Relaxed structures from a DFT study of interstitial Mg in C (Fd-3m); neutral

They can include metastable forms, forms that only their symmetry keeps from distorting, and reference structures, such as a clean host or a free molecule. Many lattices were held, and may come from another functional.

A supercell with the defect (64 C and 1 Mg atoms), relaxed in r2SCAN:
65
Lattice="0 0 7.1222 0 -7.1222 0 7.1222 0 0" pbc="T T T"
C 4.018 -3.104 0.445
C 2.238 -1.323 0.445
C 0.501 -6.722 0.521
C 3.984 -6.684 0.452
C 2.29 -4.871 0.498
C 5.741 -4.84 0.521
C 0.47 -3.051 0.498
C 5.78 -1.358 0.452
C 3.121 -2.22 1.335
C 4.893 -0.449 1.326
C 3.125 -5.779 1.363
C 6.674 -5.789 1.388
C 1.351 -3.99 1.363
C 4.881 -3.988 1.36
C 6.685 -2.216 1.363
C 1.353 -0.46 1.36
C 2.219 -6.67 2.239
C 5.772 -6.691 2.224
C 0.451 -4.89 2.248
C 3.99 -4.899 2.228
C 2.233 -3.108 2.243
C 5.793 -3.122 2.239
C 0.442 -1.351 2.228
C 4.003 -1.339 2.222
C 1.319 -5.787 3.133
C 4.855 -5.783 3.084
C 3.118 -4.009 3.123
C 6.677 -4.023 3.133
C 1.332 -2.223 3.123
C 4.896 -2.248 3.107
C 6.68 -0.487 3.084
C 3.093 -0.445 3.107
C 0.403 -6.718 3.965
C 3.966 -6.688 3.974
C 2.222 -4.887 4.009
C 5.746 -4.939 3.965
C 0.454 -3.119 4.009
C 4.014 -3.123 4.012
C 5.776 -1.375 3.974
C 2.219 -1.328 4.012
C 6.449 -6.015 4.641
C 4.804 -0.538 4.834
C 3.107 -5.783 4.881
C 4.914 -4.023 4.9
C 1.413 -3.928 4.891
C 3.13 -2.211 4.898
C 6.681 -2.234 4.881
C 1.319 -0.427 4.9
C 5.633 -6.83 5.595
C 2.236 -6.652 5.783
C 3.993 -4.887 5.781
C 2.281 -3.061 5.771
C 5.812 -3.106 5.783
C 3.982 -1.36 5.776
C 0.454 -1.349 5.781
C 0.774 -4.567 5.969
Mg 6.722 -5.741 6.407
C 4.794 -5.806 6.666
C 1.487 -5.683 6.709
C 3.144 -3.977 6.684
C 6.781 -3.855 6.709
C 1.365 -2.197 6.684
C 4.898 -2.232 6.672
C 6.658 -0.547 6.666
C 3.11 -0.443 6.672

A supercell with the defect (216 C and 1 Mg atoms), relaxed in r2SCAN:
217
Lattice="0 0 10.6834 0 -10.6834 0 10.6834 0 0" pbc="T T T"
C 7.537 -10.256 0.444
C 5.788 -8.454 0.448
C 7.568 -6.668 0.444
C 5.795 -4.891 0.447
C 0.449 -3.115 0.448
C 4.012 -3.109 0.447
C 7.561 -3.125 0.443
C 9.329 -1.367 0.444
C 2.235 -1.335 0.444
C 5.778 -1.341 0.444
C 0.505 -10.278 0.524
C 4.015 -10.231 0.453
C 2.311 -8.424 0.507
C 9.309 -8.398 0.521
C 4.034 -6.656 0.453
C 0.479 -6.593 0.506
C 2.247 -4.869 0.453
C 9.355 -4.888 0.453
C 6.667 -9.349 1.34
C 4.91 -7.559 1.345
C 3.13 -5.773 1.344
C 6.681 -5.781 1.337
C 1.344 -3.993 1.345
C 4.901 -4.001 1.337
C 8.458 -4.006 1.337
C 3.122 -2.222 1.337
C 6.674 -2.229 1.332
C 10.236 -2.236 1.34
C 8.452 -0.451 1.329
C 4.897 -0.445 1.337
C 3.159 -9.334 1.374
C 10.242 -9.345 1.391
C 1.363 -7.54 1.366
C 8.442 -7.542 1.361
C 10.252 -5.745 1.373
C 1.362 -0.461 1.362
C 2.245 -10.231 2.244
C 5.782 -10.239 2.229
C 9.341 -10.246 2.238
C 4.029 -8.452 2.249
C 7.559 -8.457 2.235
C 0.461 -8.442 2.248
C 2.241 -6.662 2.247
C 5.794 -6.673 2.23
C 9.355 -6.659 2.243
C 0.452 -4.875 2.248
C 4.014 -4.889 2.231
C 7.571 -4.896 2.227
C 2.23 -3.109 2.23
C 5.787 -3.116 2.226
C 9.348 -3.121 2.229
C 0.446 -1.344 2.235
C 4.007 -1.332 2.227
C 7.563 -1.34 2.222
C 1.343 -9.345 3.128
C 4.9 -9.344 3.126
C 8.451 -9.35 3.12
C 3.127 -7.56 3.131
C 6.675 -7.566 3.121
C 10.241 -7.56 3.128
C 1.343 -5.776 3.131
C 4.901 -5.783 3.12
C 8.459 -5.783 3.123
C 3.12 -4.001 3.12
C 6.677 -4.007 3.115
C 10.242 -4.003 3.126
C 1.336 -2.228 3.122
C 4.895 -2.225 3.115
C 8.454 -2.231 3.111
C 10.236 -0.452 3.12
C 3.12 -0.444 3.124
C 6.672 -0.448 3.111
C 0.444 -10.24 4.008
C 4.003 -10.237 4.011
C 7.557 -10.244 3.999
C 2.229 -8.454 4.017
C 5.782 -8.459 4.005
C 9.346 -8.459 4.008
C 0.449 -6.674 4.017
C 4.012 -6.672 4.014
C 7.569 -6.678 4.008
C 2.231 -4.891 4.014
C 5.789 -4.897 4.007
C 9.349 -4.9 4.011
C 0.444 -3.121 4.005
C 4.006 -3.114 4.007
C 7.565 -3.122 4.002
C 2.225 -1.334 4.008
C 5.781 -1.338 4.002
C 9.343 -1.346 3.999
C 6.658 -9.35 4.88
C 10.232 -9.354 4.893
C 3.112 -9.346 4.903
C 1.335 -7.567 4.905
C 4.898 -7.566 4.899
C 8.452 -7.572 4.894
C 3.12 -5.783 4.902
C 6.678 -5.79 4.897
C 10.239 -5.791 4.903
C 1.336 -4.005 4.899
C 4.896 -4.007 4.896
C 8.456 -4.017 4.892
C 3.112 -2.224 4.897
C 6.67 -2.233 4.888
C 10.235 -2.244 4.88
C 1.331 -0.45 4.894
C 8.447 -0.456 4.881
C 4.885 -0.447 4.892
C 9.331 -10.255 5.76
C 2.215 -10.236 5.793
C 5.768 -10.243 5.771
C 0.44 -8.463 5.792
C 4.005 -8.454 5.786
C 7.537 -8.467 5.756
C 2.229 -6.674 5.79
C 5.789 -6.677 5.787
C 9.35 -6.688 5.792
C 0.449 -4.898 5.787
C 4.009 -4.894 5.788
C 7.567 -4.906 5.785
C 2.226 -3.114 5.787
C 5.782 -3.121 5.783
C 9.343 -3.135 5.772
C 0.436 -1.365 5.757
C 3.997 -1.335 5.785
C 7.555 -1.348 5.771
C 8.403 -9.354 6.622
C 10.233 -0.499 6.623
C 1.316 -9.349 6.687
C 4.889 -9.348 6.67
C 3.121 -7.563 6.677
C 6.674 -7.572 6.671
C 10.236 -7.586 6.686
C 1.339 -5.781 6.677
C 4.902 -5.786 6.675
C 8.461 -5.796 6.678
C 3.117 -4.001 6.675
C 6.674 -4.017 6.672
C 10.238 -4.013 6.67
C 8.445 -2.258 6.652
C 1.33 -2.228 6.671
C 4.885 -2.229 6.672
C 6.644 -0.458 6.652
C 3.106 -0.441 6.678
C 0.397 -10.288 7.514
C 7.514 -10.262 7.523
C 9.296 -8.505 7.514
C 9.325 -1.388 7.524
C 4.002 -10.233 7.563
C 5.78 -8.458 7.558
C 2.231 -8.444 7.57
C 0.459 -6.673 7.57
C 4.018 -6.666 7.567
C 7.574 -6.686 7.57
C 2.237 -4.885 7.567
C 5.79 -4.899 7.565
C 9.353 -4.901 7.563
C 0.444 -3.123 7.559
C 4.004 -3.113 7.565
C 7.557 -3.135 7.557
C 2.216 -1.328 7.57
C 5.768 -1.346 7.557
C 9.996 -9.587 8.19
C 6.655 -9.358 8.44
C 6.645 -2.257 8.449
C 10.228 -2.248 8.44
C 8.346 -0.557 8.387
C 3.125 -9.334 8.452
C 4.903 -7.561 8.455
C 8.471 -7.587 8.457
C 1.427 -7.476 8.454
C 6.683 -5.791 8.456
C 10.252 -5.778 8.452
C 3.162 -5.74 8.459
C 1.342 -4 8.455
C 4.902 -4.001 8.457
C 8.456 -4.017 8.452
C 3.112 -2.219 8.457
C 1.315 -0.431 8.459
C 4.886 -0.446 8.452
C 9.181 -10.404 9.154
C 2.243 -10.209 9.347
C 5.775 -10.243 9.342
C 7.541 -8.459 9.336
C 5.792 -6.67 9.347
C 9.377 -6.661 9.346
C 2.303 -6.6 9.338
C 4.032 -4.871 9.347
C 7.572 -4.901 9.347
C 2.233 -3.111 9.348
C 5.777 -3.126 9.342
C 9.343 -3.128 9.342
C 0.444 -1.362 9.336
C 7.511 -1.392 9.33
C 4.002 -1.331 9.347
C 4.021 -8.444 9.35
C 0.459 -4.882 9.35
C 0.787 -8.121 9.534
Mg 10.288 -9.303 9.95
C 8.35 -9.377 10.22
C 4.899 -9.344 10.239
C 6.672 -7.562 10.237
C 4.913 -5.771 10.241
C 8.468 -5.784 10.239
C 1.374 -5.737 10.25
C 3.131 -3.99 10.241
C 6.677 -4.01 10.237
C 10.242 -4.003 10.239
C 8.437 -2.25 10.229
C 1.341 -2.231 10.237
C 4.892 -2.226 10.237
C 10.208 -0.554 10.22
C 6.653 -0.465 10.229
C 3.119 -0.434 10.239
C 1.499 -9.236 10.277
C 3.166 -7.528 10.25
C 10.347 -7.407 10.278

A supercell with the defect (64 C and 1 Mg atoms), relaxed in HSE06 with r2SCAN's correction to the forces for the k-mesh:
65
Lattice="0 0 7.0868 0 -7.0868 0 7.0868 0 0" pbc="T T T"
C 3.966 -6.652 0.448
C 4 -3.089 0.441
C 5.752 -1.351 0.447
C 2.228 -1.317 0.44
C 0.498 -6.685 0.509
C 2.282 -4.847 0.495
C 5.719 -4.818 0.509
C 0.47 -3.034 0.495
C 3.105 -2.209 1.326
C 1.346 -0.457 1.35
C 4.868 -0.446 1.318
C 3.111 -5.75 1.356
C 6.642 -5.758 1.375
C 1.345 -3.969 1.355
C 4.857 -3.967 1.35
C 6.651 -2.202 1.356
C 5.746 -6.658 2.208
C 2.209 -6.637 2.224
C 0.45 -4.867 2.232
C 3.972 -4.874 2.213
C 2.224 -3.093 2.229
C 5.766 -3.107 2.224
C 0.442 -1.344 2.212
C 3.984 -1.333 2.209
C 1.312 -5.757 3.116
C 4.83 -5.754 3.065
C 3.102 -3.988 3.105
C 6.643 -4.002 3.115
C 1.325 -2.211 3.105
C 4.871 -2.236 3.09
C 6.647 -0.483 3.065
C 3.078 -0.443 3.09
C 0.404 -6.688 3.94
C 5.716 -4.912 3.94
C 3.949 -6.655 3.952
C 2.212 -4.864 3.986
C 0.453 -3.104 3.985
C 3.995 -3.108 3.989
C 5.748 -1.368 3.952
C 2.209 -1.322 3.989
C 6.41 -5.992 4.609
C 4.777 -0.536 4.809
C 3.092 -5.753 4.855
C 4.889 -4.001 4.873
C 1.409 -3.905 4.863
C 3.115 -2.199 4.87
C 6.647 -2.221 4.855
C 1.312 -0.425 4.873
C 5.603 -6.802 5.582
C 3.974 -4.864 5.748
C 2.271 -3.045 5.739
C 3.962 -1.354 5.746
C 0.453 -1.343 5.748
C 2.226 -6.621 5.751
C 5.783 -3.091 5.751
C 0.783 -4.533 5.951
Mg 6.697 -5.703 6.352
C 4.776 -5.779 6.629
C 3.128 -3.957 6.649
C 1.356 -2.185 6.648
C 4.873 -2.219 6.637
C 6.621 -0.537 6.629
C 3.094 -0.441 6.637
C 1.478 -5.662 6.682
C 6.739 -3.834 6.681

A supercell with the defect (64 C and 1 Mg atoms), relaxed in PBEsol with r2SCAN's correction to the forces for the k-mesh:
65
Lattice="0 0 7.1099 0 -7.1099 0 7.1099 0 0" pbc="T T T"
C 3.978 -6.674 0.449
C 4.012 -3.098 0.442
C 5.77 -1.356 0.449
C 2.236 -1.322 0.442
C 0.502 -6.714 0.517
C 2.289 -4.861 0.495
C 5.73 -4.834 0.516
C 0.472 -3.045 0.495
C 3.115 -2.216 1.331
C 4.883 -0.447 1.323
C 3.12 -5.769 1.36
C 6.662 -5.778 1.382
C 1.349 -3.982 1.359
C 4.871 -3.979 1.356
C 6.672 -2.211 1.36
C 1.352 -0.46 1.356
C 2.217 -6.659 2.232
C 5.764 -6.68 2.217
C 0.452 -4.882 2.24
C 3.985 -4.89 2.22
C 2.232 -3.103 2.235
C 5.785 -3.117 2.232
C 0.444 -1.35 2.221
C 3.997 -1.337 2.216
C 1.317 -5.776 3.125
C 4.847 -5.773 3.077
C 3.113 -4.001 3.115
C 6.665 -4.013 3.125
C 1.33 -2.218 3.115
C 4.886 -2.243 3.099
C 6.668 -0.484 3.077
C 3.088 -0.444 3.099
C 0.408 -6.707 3.954
C 3.961 -6.676 3.964
C 2.22 -4.88 3.996
C 5.736 -4.926 3.954
C 0.454 -3.114 3.996
C 4.008 -3.118 4.002
C 5.767 -1.373 3.964
C 2.216 -1.326 4.002
C 6.435 -6.005 4.627
C 4.793 -0.538 4.821
C 3.102 -5.771 4.87
C 4.905 -4.013 4.89
C 1.412 -3.919 4.873
C 3.125 -2.206 4.886
C 6.669 -2.228 4.87
C 1.318 -0.425 4.89
C 5.621 -6.821 5.588
C 2.234 -6.642 5.769
C 3.987 -4.879 5.767
C 2.277 -3.057 5.759
C 5.802 -3.1 5.769
C 3.975 -1.359 5.765
C 0.455 -1.347 5.767
C 0.781 -4.553 5.961
Mg 6.715 -5.73 6.39
C 4.787 -5.796 6.654
C 1.487 -5.675 6.698
C 3.138 -3.969 6.67
C 6.766 -3.845 6.697
C 1.362 -2.193 6.67
C 4.889 -2.227 6.659
C 6.644 -0.545 6.654
C 3.104 -0.442 6.659
